Relaxed structures: W3MoGeSi7

Biaxial strain was applied to W3MoGeSi7 in the (001) plane. Positive strain is tensile. Indices refer to the conventional cell of the ordered crystal (Imm2). The atoms and the rest of the lattice relaxed, so that the only stress is the imposed one.

W3MoGeSi7 (Imm2), -1.2% biaxial strain in the (001) plane, relaxed in PBEsol (GPAW):
{"group": "Imm2", "cell": {"a": 4.496, "b": 8.994, "c": 7.904}, "sites": [["Ge", "2b", 0, 0.5, 0.3323], ["Mo", "2b", 0, 0.5, 0.9971], ["Si", "2a", 0, 0, 0.335], ["Si", "2a", 0, 0, 0.6622], ["Si", "2b", 0, 0.5, 0.6682], ["Si", "4d", 0, 0.2477, 0.1643], ["Si", "4d", 0, 0.2505, 0.8352], ["W", "2a", 0, 0, 0.0025], ["W", "4d", 0, 0.2481, 0.5018]]}

W3MoGeSi7 (Imm2), +1.2% biaxial strain in the (001) plane, relaxed in PBEsol (GPAW):
{"group": "Imm2", "cell": {"a": 4.606, "b": 9.213, "c": 7.834}, "sites": [["Ge", "2b", 0, 0.5, 0.3329], ["Mo", "2b", 0, 0.5, 0.9973], ["Si", "2a", 0, 0, 0.3354], ["Si", "2a", 0, 0, 0.6621], ["Si", "2b", 0, 0.5, 0.6677], ["Si", "4d", 0, 0.2473, 0.1639], ["Si", "4d", 0, 0.2505, 0.8357], ["W", "2a", 0, 0, 0.0023], ["W", "4d", 0, 0.2479, 0.5016]]}

W3MoGeSi7 (Imm2), +2.4% biaxial strain in the (001) plane, relaxed in PBEsol (GPAW):
{"group": "Imm2", "cell": {"a": 4.66, "b": 9.322, "c": 7.804}, "sites": [["Ge", "2b", 0, 0.5, 0.3332], ["Mo", "2b", 0, 0.5, 0.9973], ["Si", "2a", 0, 0, 0.3356], ["Si", "2a", 0, 0, 0.6621], ["Si", "2b", 0, 0.5, 0.6676], ["Si", "4d", 0, 0.2471, 0.1637], ["Si", "4d", 0, 0.2505, 0.8358], ["W", "2a", 0, 0, 0.0022], ["W", "4d", 0, 0.2478, 0.5014]]}

W3MoGeSi7 (Imm2), +2.4% biaxial strain in the (001) plane, other dimensions held, relaxed in PBEsol (GPAW):
{"group": "Imm2", "cell": {"a": 4.66, "b": 9.322, "c": 7.867}, "sites": [["Ge", "2b", 0, 0.5, 0.3333], ["Mo", "2b", 0, 0.5, 0.9972], ["Si", "2a", 0, 0, 0.3357], ["Si", "2a", 0, 0, 0.6618], ["Si", "2b", 0, 0.5, 0.6674], ["Si", "4d", 0, 0.2471, 0.1635], ["Si", "4d", 0, 0.2505, 0.8361], ["W", "2a", 0, 0, 0.0024], ["W", "4d", 0, 0.2477, 0.5016]]}
